Relaxed structures: Sc3CoIn

Films of Sc3CoIn with (10-10) faces were cut to different thicknesses. Each has the bulk's composition, and bare surfaces. Indices refer to the conventional cell of the ordered crystal (P63/mmc). The in-plane lattice was held at the bulk's, and all atoms relaxed.

The (10-10) surface of Sc3CoIn (P63/mmc), 5.9 Å film, relaxed in r2SCAN:
10
Lattice="5.0901 0 0 0 6.8911 0 0 0 17.2058" pbc="T T F"
Sc 3.818 3.446 6.622
In 3.818 0 6.715
Sc 1.273 1.521 7.66
Sc 1.273 5.371 7.66
Co 0 3.446 8.603
Co 2.545 3.446 8.603
Sc 3.818 1.521 9.546
Sc 3.818 5.371 9.546
In 1.273 0 10.491
Sc 1.273 3.446 10.584

The (10-10) surface of Sc3CoIn (P63/mmc), 5.9 Å film, relaxed in PBEsol:
10
Lattice="5.0468 0 0 0 6.819 0 0 0 17.2058" pbc="T T F"
Sc 3.785 3.41 6.613
In 3.785 0 6.75
Sc 1.262 1.515 7.653
Sc 1.262 5.304 7.653
Co 0 3.41 8.603
Co 2.523 3.41 8.603
Sc 3.785 1.515 9.553
Sc 3.785 5.304 9.553
In 1.262 0 10.455
Sc 1.262 3.41 10.592

The (10-10) surface of Sc3CoIn (P63/mmc), 11.8 Å film, relaxed in r2SCAN:
20
Lattice="5.0901 0 0 0 6.8911 0 0 0 23.1119" pbc="T T F"
Sc 3.818 3.446 6.415
In 3.818 0 6.881
Sc 1.273 1.484 7.726
Sc 1.273 5.407 7.726
Co 2.583 3.446 8.388
Co 5.052 3.446 8.388
Sc 3.818 1.644 9.731
Sc 3.818 5.247 9.731
Sc 1.273 3.446 10.514
In 1.273 0 10.65
In 3.818 3.446 12.462
Sc 3.818 0 12.598
Sc 1.273 1.802 13.381
Sc 1.273 5.09 13.381
Co 0.038 0 14.724
Co 2.507 0 14.724
Sc 3.818 1.962 15.386
Sc 3.818 4.93 15.386
In 1.273 3.446 16.231
Sc 1.273 0 16.696

The (10-10) surface of Sc3CoIn (P63/mmc), 11.8 Å film, relaxed in PBEsol:
20
Lattice="5.0468 0 0 0 6.819 0 0 0 23.1119" pbc="T T F"
Sc 3.785 3.41 6.464
In 3.785 0 6.908
Sc 1.262 1.463 7.746
Sc 1.262 5.356 7.746
Co 2.546 3.41 8.428
Co 5.025 3.41 8.428
Sc 3.785 1.63 9.743
Sc 3.785 5.189 9.743
In 1.262 0 10.648
Sc 1.262 3.41 10.559
In 3.785 3.41 12.464
Sc 3.785 0 12.553
Sc 1.262 1.78 13.369
Sc 1.262 5.039 13.369
Co 0.022 0 14.684
Co 2.501 0 14.684
Sc 3.785 1.946 15.366
Sc 3.785 4.873 15.366
In 1.262 3.41 16.203
Sc 1.262 0 16.648

The (10-10) surface of Sc3CoIn (P63/mmc), 17.7 Å film, relaxed in r2SCAN:
30
Lattice="5.0901 0 0 0 6.8911 0 0 0 29.0181" pbc="T T F"
Sc 3.818 3.446 6.449
In 3.818 0 6.804
Sc 1.273 1.484 7.665
Sc 1.273 5.407 7.665
Co 0.008 3.446 8.404
Co 2.537 3.446 8.404
Sc 3.818 1.657 9.654
Sc 3.818 5.234 9.654
In 1.273 0 10.605
Sc 1.273 3.446 10.59
Sc 3.818 0 12.429
In 3.818 3.446 12.523
Sc 1.273 1.835 13.443
Sc 1.273 5.056 13.443
Co 0 0 14.509
Co 2.545 0 14.509
Sc 3.818 1.835 15.575
Sc 3.818 5.056 15.575
In 1.273 3.446 16.495
Sc 1.273 0 16.589
In 3.818 0 18.413
Sc 3.818 3.446 18.428
Sc 1.273 1.657 19.364
Sc 1.273 5.234 19.364
Co 2.553 3.446 20.614
Co 5.082 3.446 20.614
Sc 3.818 1.484 21.353
Sc 3.818 5.407 21.353
In 1.273 0 22.214
Sc 1.273 3.446 22.569

The (10-10) surface of Sc3CoIn (P63/mmc), 17.7 Å film, relaxed in PBEsol:
30
Lattice="5.0468 0 0 0 6.819 0 0 0 29.0181" pbc="T T F"
Sc 3.785 3.41 6.513
In 3.785 0 6.876
Sc 1.262 1.468 7.724
Sc 1.262 5.351 7.724
Co 0.004 3.41 8.47
Co 2.519 3.41 8.47
Sc 3.785 1.631 9.711
Sc 3.785 5.188 9.711
In 1.262 0 10.636
Sc 1.262 3.41 10.641
Sc 3.785 0 12.438
In 3.785 3.41 12.542
Sc 1.262 1.823 13.448
Sc 1.262 4.996 13.448
Co 0 0 14.509
Co 2.523 0 14.509
Sc 3.785 1.823 15.57
Sc 3.785 4.996 15.57
In 1.262 3.41 16.477
Sc 1.262 0 16.58
In 3.785 0 18.382
Sc 3.785 3.41 18.377
Sc 1.262 1.631 19.307
Sc 1.262 5.188 19.307
Co 2.527 3.41 20.548
Co 5.043 3.41 20.548
Sc 3.785 1.468 21.294
Sc 3.785 5.351 21.294
In 1.262 0 22.142
Sc 1.262 3.41 22.505
